Computed properties of Cu3Co (Immm)

This crystal was modelled from Fe3Co (Immm) by replacing Fe by Cu.

Method
Structure relaxed by r2SCAN in the program VASP. Also run on that structure: N12 (VASP). Relaxed separately: PBEsol (VASP) and the machine-learned potential MACE-MPA-0.

Computing times, on virtual CPUs of a shared Intel Xeon server
Method | k-points | One run
r2SCAN (VASP) | 14×14×14 | not given
r2SCAN (GPAW) | 14×14×14 | 35 min on 8 CPUs
PBEsol (VASP) | 14×14×14 | not given
N12 (VASP) | 14×14×14 | not given
MACE-MPA-0 | n/a | under 1 s on 1 CPU
PBEsol+DMFT (w2dynamics) | 14×14×14 | not given
One run is the wall time to compute the 4-atom cell from scratch, at fixed geometry with those k-points, plus any analysis of its bands, orbitals and charges, which differs between methods. DMFT's k-points and times are for primitive cells, which can have fewer atoms, and one run covers its bands and all the iterations of its loop.

A machine-learned potential finds that this structure, once disturbed, distorts and gains at least 52 meV per atom. r2SCAN tends to overstate a metal's moments. The Fermi velocity is from interpolated bands, which at times puts it 10 to 20% too low. N12 is a nonseparable gradient functional of the Minnesota family, fitted to molecules and solids. The density of states is a broadened average over interpolated bands, and can be 20% or more from the value at the Fermi level itself. Bulk Cu3Co was computed with parallel spins. At its relaxed geometry under PBEsol, the lower of two antiparallel starts ends within 15 meV per magnetic atom, so the true order is left open. That test may not hold for r2SCAN, which finds much larger moments.

Structure
The crystal is orthorhombic (Immm). Its primitive cell in fractional coordinates:
a, b, c = 2.591, 4.227, 4.893 Å; α, β, γ = 115.59°, 105.35°, 90°
Cu 0 0 0
Cu 0.2508 0.7508 0.5015
Cu 0.7492 0.2492 0.4985
Co 0.5 0.5 0

Properties
Property | r2SCAN | PBEsol | MACE-MPA-0 | N12
Formation energy (eV/atom) | 0.161 | 0.187 | 0.183 | n/a
Spin moment per atom (μB) | 0.46 | 0.33 | n/a | 0.30
Volume per atom (Å³) | 11.55 | 11.19 | 11.81 | n/a
Density of states at E_F (states/eV per atom) | 0.44 | 0.95 | n/a | 0.92
Mean Fermi velocity (10⁵ m/s) | 5.1 | 2.6 | n/a | 2.7

It has no band gap in r2SCAN, and the states at the Fermi level are mainly Co d and Cu d. Dynamical mean-field theory (PBEsol+DMFT in w2dynamics; U = 7.3 eV and J = 0.88 eV on Co d) describes the paramagnet at 600 K. Such results depend on U and J. The paramagnet is a metal whose quasiparticles are damped, so its mass enhancement is rough. It has a mass enhancement of 4.0 and unscreened d moments of up to 1.3 μB.

Stability
At 0 K, MACE-MPA-0 finds it unstable against strain. In r2SCAN it is unstable against its elements.